Crystal record: Zr6CdGa (Pm-3)

This crystal was modelled from Zr6AgGa (Pm-3) by replacing Ag by Cd.

We optimised the atoms and lattice with plane-wave r2SCAN in our DFT code, keeping the symmetry. We then ran the hybrid HSE06 (our DFT code) on the result. For comparison we relaxed it with PBEsol (our DFT code).

Computing times, on virtual CPUs of a shared AMD EPYC server
Method | k-points | One run
r2SCAN (our DFT code) | 7×7×7 | 46 s on 1 CPU
PBEsol (our DFT code) | 7×7×7 | 17 s on 1 CPU
TM (VASP) | 7×7×7 | not given
rSCAN (GPAW) | 7×7×7 | not given
HSE06 (our DFT code) | 6×6×6 | 34 s on 6 CPUs
One run is the wall time to compute the 8-atom cell from scratch, at fixed geometry with those k-points, plus any analysis of its bands, orbitals and charges, which differs between methods.

The resistivity is only the part that phonons cause in a perfect, ordered crystal, by the Boltzmann equation with harmonic phonons and no thermal expansion. In tests, half of 74 compounds measured 1.1 to 2 times r2SCAN's value, or 1.2 to 2.1 times PBEsol's, in part from their defects. A quarter measured more, carbides often several times as much, and a few about a third less than was computed. HSE06 tends to make a metal's bands too wide and its moments too large, so a GGA is often nearer to measurement. The density of states is a broadened average over interpolated bands, and can be 20% or more from the value at the Fermi level itself.

Formation energy (eV/atom): r2SCAN gives −0.227, PBEsol gives −0.245
Volume per atom (Å³): r2SCAN gives 21.41, PBEsol gives 20.63
Resistivity from phonons at 300 K (mean over directions), in μΩ cm: r2SCAN gives 29.7, PBEsol gives 28.5
Bulk modulus (GPa): PBEsol gives 109
Density of states at E_F (states/eV per atom): r2SCAN gives 0.55, HSE06 gives 0.37, PBEsol gives 0.57

It has no band gap in r2SCAN, and the states at the Fermi level are mainly Zr d. It has none in HSE06 either.

At 0 K, r2SCAN finds no imaginary vibration in a supercell of 64 atoms, though the machine-learned potential SevenNet-l3i5 finds it unstable, with imaginary vibration in a supercell of 64 atoms (down to 28i cm⁻¹).

data_Zr6CdGa
_symmetry_space_group_name_H-M 'Pm-3'
_symmetry_Int_Tables_number 200
_cell_length_a 5.554
_cell_length_b 5.554
_cell_length_c 5.554
_cell_angle_alpha 90
_cell_angle_beta 90
_cell_angle_gamma 90
loop_
_atom_site_label
_atom_site_fract_x
_atom_site_fract_y
_atom_site_fract_z
Ga1 0.5 0.5 0.5
Zr1 0 0.5 0.2518
Cd1 0 0 0